SrNbPS2 (P4/mmm)

This crystal was built from SrNbNO2 (P4/mmm) by replacing N by P, then replacing O by S.

We optimised the atoms and lattice with plane-wave r2SCAN in VASP, keeping the symmetry. We then ran the hybrid HSE06 (VASP) and RPA@r2SCAN (VASP) on the result. For comparison we relaxed it with PBEsol (Quantum ESPRESSO).

Computing times, on virtual CPUs of a shared Intel Xeon server
Method | k-points | One run
r2SCAN (VASP) | 8×8×6 | not given
r2SCAN (GPAW) | 8×8×6 | 1.8 min on 6 CPUs
PBEsol (Quantum ESPRESSO) | 8×8×6 | not given
LAK (VASP) | 8×8×6 | not given
MS-PBEl (VASP) | 8×8×6 | not given
HSE06 (VASP) | 6×6×6 | not given
RPA@r2SCAN (VASP) | n/a | not given
PBEsol+DMFT (w2dynamics) | 8×8×8 | not given
One run is the wall time to compute the 5-atom cell from scratch, at fixed geometry with those k-points, plus any analysis of its bands, orbitals and charges, which differs between methods. HSE06 (VASP) takes its exact exchange from every second k-point along each axis. The RPA's time for a cell covers about twenty starts of its program, on the primitive cell and several k-meshes, which count as one run. DMFT's k-points and times are for primitive cells, which can have fewer atoms, and one run covers its bands and all the iterations of its loop.

A machine-learned potential finds that this structure, once disturbed, distorts and gains at least 90 meV per atom. The formation energy's elemental references include orthorhombic P and the S8 molecule. The RPA's numerical error is about 5 meV per atom in a crystal with a clear gap and 15 in one without, or at times three times that, so it doesn't resolve smaller differences. HSE06 tends to make a metal's bands too wide and its moments too large, so a GGA is often nearer to measurement. The density of states is a broadened average over interpolated bands, and can be 20% or more from the value at the Fermi level itself.

data_SrNbPS2
_symmetry_space_group_name_H-M 'P4/mmm'
_symmetry_Int_Tables_number 123
_cell_length_a 4.841
_cell_length_b 4.841
_cell_length_c 4.874
_cell_angle_alpha 90
_cell_angle_beta 90
_cell_angle_gamma 90
loop_
_atom_site_label
_atom_site_fract_x
_atom_site_fract_y
_atom_site_fract_z
P1 0.5 0.5 0
S1 0 0.5 0.5
Sr1 0 0 0
Nb1 0.5 0.5 0.5

Formation energy (eV/atom): r2SCAN gives −1.190, PBEsol gives −1.055, RPA@r2SCAN gives −1.143
Volume per atom (Å³): r2SCAN gives 22.85, PBEsol gives 22.17
Density of states at E_F (states/eV per atom): r2SCAN gives 0.32, HSE06 gives 0.22, PBEsol gives 0.34

It has no band gap in r2SCAN, and the states at the Fermi level are mainly S p, P p and Nb d. It has none in HSE06 either. Dynamical mean-field theory (PBEsol+DMFT in w2dynamics; U = 3.1 eV and J = 0.48 eV on Nb d; a static U of 2 eV on P p and 3 eV on S p) describes the paramagnet at 600 K. Such results depend on U and J, and some true Mott insulators stay metals. The paramagnet is a Fermi liquid. It has a mass enhancement of 1.0 and no large unscreened d moment.

At 0 K, the machine-learned potential SevenNet-l3i5 finds it unstable, with imaginary vibration in a supercell of 40 atoms (down to 108i cm⁻¹).